Relaxed structures: Ba2BiTaO6

In Ba2BiTaO6, one Bi atom in 4 was replaced by Ga or Nb. All runs used one cell of 40 atoms, in which the atoms and the lattice relaxed.

Ga substituting for Bi in Ba2BiTaO6 (R-3), 1 in 4, relaxed in HSE06:
{"group": "R3", "cell": {"a": 12.023, "c": 14.658}, "sites": [["Ba", "3a", 0, 0, 0.249], ["Ba", "3a", 0, 0, 0.7412], ["Ba", "9b", 0.012, 0.5067, 0.7457], ["Ba", "9b", 0.1724, 0.827, 0.5823], ["Bi", "9b", 0.0017, 0.5003, 0.9995], ["Ga", "3a", 0, 0, 0.9713], ["O", "9b", 0.0021, 0.7336, 0.77], ["O", "9b", 0.0186, 0.2334, 0.7519], ["O", "9b", 0.0401, 0.1512, 0.4147], ["O", "9b", 0.0609, 0.386, 0.9042], ["O", "9b", 0.0747, 0.9102, 0.9211], ["O", "9b", 0.1154, 0.6948, 0.9231], ["O", "9b", 0.1499, 0.1109, 0.5728], ["O", "9b", 0.1797, 0.0824, 0.0898], ["Ta", "3a", 0, 0, 0.4969], ["Ta", "9b", 0.168, 0.3373, 0.8308]]}

Ga substituting for Bi in Ba2BiTaO6 (R-3), 1 in 4, relaxed in PBEsol:
{"group": "R3", "cell": {"a": 11.962, "c": 14.52}, "sites": [["Ba", "3a", 0, 0, 0.2509], ["Ba", "3a", 0, 0, 0.7461], ["Ba", "9b", 0.013, 0.5069, 0.7457], ["Ba", "9b", 0.1731, 0.3473, 0.5822], ["Bi", "9b", 0.1668, 0.8329, 0.3319], ["Ga", "3a", 0, 0, 0.9813], ["O", "9b", 0.0004, 0.7278, 0.7709], ["O", "9b", 0.0232, 0.2344, 0.7468], ["O", "9b", 0.0353, 0.1502, 0.4176], ["O", "9b", 0.0576, 0.3866, 0.8994], ["O", "9b", 0.0767, 0.9114, 0.9189], ["O", "9b", 0.1208, 0.6966, 0.9246], ["O", "9b", 0.15, 0.1151, 0.577], ["O", "9b", 0.1747, 0.0816, 0.0867], ["Ta", "3a", 0, 0, 0.498], ["Ta", "9b", 0.1685, 0.3379, 0.8302]]}

Ga substituting for Bi in Ba2BiTaO6 (R-3), 1 in 4, relaxed in r2SCAN:
{"group": "R3", "cell": {"a": 12.043, "c": 14.659}, "sites": [["Ba", "3a", 0, 0, 0.2489], ["Ba", "3a", 0, 0, 0.7439], ["Ba", "9b", 0.0117, 0.5062, 0.7455], ["Ba", "9b", 0.1725, 0.8272, 0.5819], ["Bi", "9b", 0.1664, 0.3333, 0.3321], ["Ga", "3a", 0, 0, 0.9736], ["O", "9b", 0.0025, 0.7343, 0.769], ["O", "9b", 0.0191, 0.235, 0.751], ["O", "9b", 0.0405, 0.1511, 0.417], ["O", "9b", 0.0619, 0.3869, 0.9038], ["O", "9b", 0.0753, 0.9114, 0.9204], ["O", "9b", 0.1146, 0.6946, 0.9226], ["O", "9b", 0.1505, 0.1103, 0.575], ["O", "9b", 0.1778, 0.0823, 0.0891], ["Ta", "3a", 0, 0, 0.4972], ["Ta", "9b", 0.1684, 0.338, 0.8302]]}

Nb substituting for Bi in Ba2BiTaO6 (R-3), 1 in 4, spin-polarized, relaxed in HSE06:
{"group": "R-3", "cell": {"a": 11.997, "c": 14.674}, "sites": [["Ba", "6c", 0, 0, 0.254], ["Ba", "18f", 0.0112, 0.5061, 0.7494], ["Bi", "9e", 0, 0.5, 0], ["Nb", "3a", 0, 0, 0], ["O", "18f", 0.0025, 0.7285, 0.7683], ["O", "18f", 0.0259, 0.2409, 0.745], ["O", "18f", 0.0394, 0.1508, 0.4212], ["O", "18f", 0.0816, 0.9097, 0.9131], ["Ta", "3b", 0, 0, 0.5], ["Ta", "9d", 0, 0.5, 0.5]]}

Nb substituting for Bi in Ba2BiTaO6 (R-3), 1 in 4, spin-polarized, relaxed in PBEsol:
{"group": "R-3", "cell": {"a": 11.967, "c": 14.527}, "sites": [["Ba", "6c", 0, 0, 0.2529], ["Ba", "18f", 0.0109, 0.5065, 0.7494], ["Bi", "9e", 0, 0.5, 0], ["Nb", "3a", 0, 0, 0], ["O", "18f", 0.0003, 0.7242, 0.7704], ["O", "18f", 0.0275, 0.2379, 0.7428], ["O", "18f", 0.0357, 0.1502, 0.4206], ["O", "18f", 0.081, 0.9106, 0.9154], ["Ta", "3b", 0, 0, 0.5], ["Ta", "9d", 0, 0.5, 0.5]]}

Nb substituting for Bi in Ba2BiTaO6 (R-3), 1 in 4, spin-polarized, relaxed in r2SCAN:
{"group": "R-3", "cell": {"a": 12.024, "c": 14.688}, "sites": [["Ba", "6c", 0, 0, 0.2534], ["Ba", "18f", 0.0107, 0.5058, 0.7495], ["Bi", "9e", 0, 0.5, 0], ["Nb", "3a", 0, 0, 0], ["O", "18f", 0.0028, 0.7292, 0.7679], ["O", "18f", 0.0257, 0.2412, 0.7451], ["O", "18f", 0.0402, 0.151, 0.4213], ["O", "18f", 0.0815, 0.9101, 0.9133], ["Ta", "3b", 0, 0, 0.5], ["Ta", "9d", 0, 0.5, 0.5]]}
